Computed properties of Cu2CdWO4 (I4mm)

This crystal was derived from Cu2CdSnO4 (I4mm; itself made from SnO by substitution) by replacing Sn by W.

We optimised the atoms and lattice with plane-wave r2SCAN in VASP, keeping the symmetry. We then ran LDA+U (GPAW; U = 5.0 eV on Cu 3d) on the result. For comparison we relaxed it with PBEsol (VASP) and the machine-learned potential SevenNet-0.

Computing times, on virtual CPUs of a shared Intel Xeon server
Method | k-points | One run
r2SCAN (VASP) | 9×9×9 | not given
r2SCAN (GPAW) | 9×9×9 | 8.4 min on 8 CPUs
PBEsol (VASP) | 9×9×9 | not given
LDA+U (GPAW) | 9×9×9 | 3.4 min on 8 CPUs
MS2 (VASP) | 9×9×9 | not given
SevenNet-0 | n/a | under 1 s on 1 CPU
One run is the wall time to compute the 8-atom cell from scratch, at fixed geometry with those k-points, plus any analysis of its bands, orbitals and charges, which differs between methods.

An atom moved by 1.4 Å as the cell relaxed, so its bonds may not be those that it was built with. The cell's proportions changed by 27% as it relaxed. A machine-learned potential finds that this structure, once disturbed, distorts and gains at least 92 meV per atom. Spin-orbit coupling is left out of the properties listed below, though the crystal holds W.

Band gap (eV): r2SCAN gives 0.62, PBEsol gives 0.42, LDA+U gives 0.96
Formation energy (eV/atom): r2SCAN gives −0.939, PBEsol gives −0.823
Volume per atom (Å³): r2SCAN gives 15.92, PBEsol gives 15.89, SevenNet-0 gives 17.45

In r2SCAN the gap is indirect; the valence edge is mainly Cu d and O p; the conduction edge is mainly W d.

At 0 K, SevenNet-0 finds it unstable, with imaginary vibration at the zone centre (down to 206i cm⁻¹).

data_Cu2CdWO4
_symmetry_space_group_name_H-M 'I4mm'
_symmetry_Int_Tables_number 107
_cell_length_a 5.617
_cell_length_b 5.617
_cell_length_c 8.075
_cell_angle_alpha 90
_cell_angle_beta 90
_cell_angle_gamma 90
loop_
_atom_site_label
_atom_site_fract_x
_atom_site_fract_y
_atom_site_fract_z
O1 0.2643 0.2643 0.2599
Cu1 0 0.5 0.1742
Cd1 0 0 0.385
W1 0 0 0.7268